Crystal record: Li6BiSb (Pmmn)

Li6BiSb was modelled from Li3Sb (Fm-3m) by making a 2 + 2 superlattice of Sb and Bi (110) planes.

r2SCAN: meta-GGA DFT (VASP), gave the structure
PBEsol: plane-wave DFT (GPAW), relaxed for itself

Computing times, on virtual CPUs of a shared server
Method | k-points | One run
r2SCAN (VASP) | 5×4×3 | not given
r2SCAN (GPAW) | 5×4×3 | 4.2 min on 6 CPUs
PBEsol (GPAW) | 5×4×3 | 3.4 min on 2 CPUs
MS2 (GPAW) | 5×4×3 | 7.8 min on 2 CPUs
One run is the wall time to compute the 16-atom cell from scratch, at fixed geometry with those k-points, plus any analysis of its bands, orbitals and charges, which differs between methods.

Spin-orbit coupling is left out of the properties listed below, though the crystal holds Bi. For the thermal conductivity, force constants were fitted to randomly displaced supercells, with k-meshes of their own, for the phonons' Boltzmann equation with three-phonon, four-phonon and isotope scattering. The crystal is perfect, ordered and at its 0 K volume, and conduction by electrons is left out. With PBEsol, half of 51 measured crystals came within a fifth and nine in ten within a factor of 1.7, not counting the softest and most anharmonic, for which no value is given.

The crystal is orthorhombic (Pmmn). Its primitive cell in POSCAR format:
Li6BiSb
1.0
4.6705 0 0
0 6.6152 0
0 0 9.3472
Li Bi Sb
12 2 2
Direct
0 0.5 0.9969
0 0.5 0.5035
0.5 0 0.2531
0.5 0 0.7465
0.5 0.7507 0.9967
0.5 0.7513 0.5029
0 0.2507 0.2533
0 0.2513 0.7471
0.5 0.2493 0.9967
0.5 0.2487 0.5029
0 0.7493 0.2533
0 0.7487 0.7471
0 0 0.9993
0.5 0.5 0.2507
0 0 0.501
0.5 0.5 0.749

At 0 K, PBEsol finds no imaginary vibration at the zone centre.

Band gap (eV): r2SCAN gives 0.91, PBEsol gives 0.48
Formation energy (eV/atom): r2SCAN gives −0.699, PBEsol gives −0.607
Volume per atom (Å³): r2SCAN gives 18.05, PBEsol gives 17.90
Mean lattice thermal conductivity at 300 K (W/(m K)): PBEsol gives 1.65

In r2SCAN the gap is indirect; the valence edge is mainly Bi p.

A sample of this composition has been made, with a cell that fits Fm-3m (Leonova et al., 2001).